Computed properties of CuInS2 (C2/m)

The starting structure is that of FeO (R-3m), with O replaced by S and Fe replaced by equal parts of Cu and In in one ordered arrangement.

Method
VASP relaxed the cell in PBE, with PBE PAW potentials (S, Cu, In_d), a 500 eV cutoff, Gaussian smearing of 0.1 eV. A copy was also relaxed with the machine-learned potential PET-MAD-S 1.6.

Computing times, on virtual CPUs of a shared server
Method | k-points | One run
PBE (VASP) | 13×13×7 | 3.8 min on 4 CPUs
PET-MAD-S 1.6 | n/a | under 1 s on 1 CPU
One run is the wall time to compute the 4-atom cell from scratch, at fixed geometry with those k-points, plus any analysis of its bands, orbitals and charges, which differs between methods.

A machine-learned potential finds that this structure, once disturbed, distorts and gains at least 68 meV per atom. The density of states is a broadened average over interpolated bands, and can be 20% or more from the value at the Fermi level itself. The formation energy's elemental references include the S8 molecule. The Fermi velocity is from interpolated bands, which at times puts it 10 to 20% too low.

Properties
Property | Method and value
Formation energy (eV/atom) | PBE gives −0.299, PET-MAD-S 1.6 gives −0.493
Volume per atom (Å³) | PBE gives 18.28, PET-MAD-S 1.6 gives 17.70
Density of states at E_F (states/eV per atom) | PBE gives 0.29
Mean Fermi velocity (10⁵ m/s) | PBE gives 3.9

It has no band gap in PBE, and the states at the Fermi level are mainly Cu d and S p.

Experiment
A sample of this composition has been made, with a cell that fits I-42d (quoted by Xiong et al., 2025).

Stability
At 0 K, PET-MAD-S 1.6 finds it unstable against strain.

Structure
data_CuInS2
_symmetry_space_group_name_H-M 'C2/m'
_symmetry_Int_Tables_number 12
_cell_length_a 6.63
_cell_length_b 3.663
_cell_length_c 6.529
_cell_angle_alpha 90
_cell_angle_beta 112.74
_cell_angle_gamma 90
loop_
_atom_site_label
_atom_site_fract_x
_atom_site_fract_y
_atom_site_fract_z
S1 0.7198 0 0.2339
Cu1 0 0 0
In1 0 0.5 0.5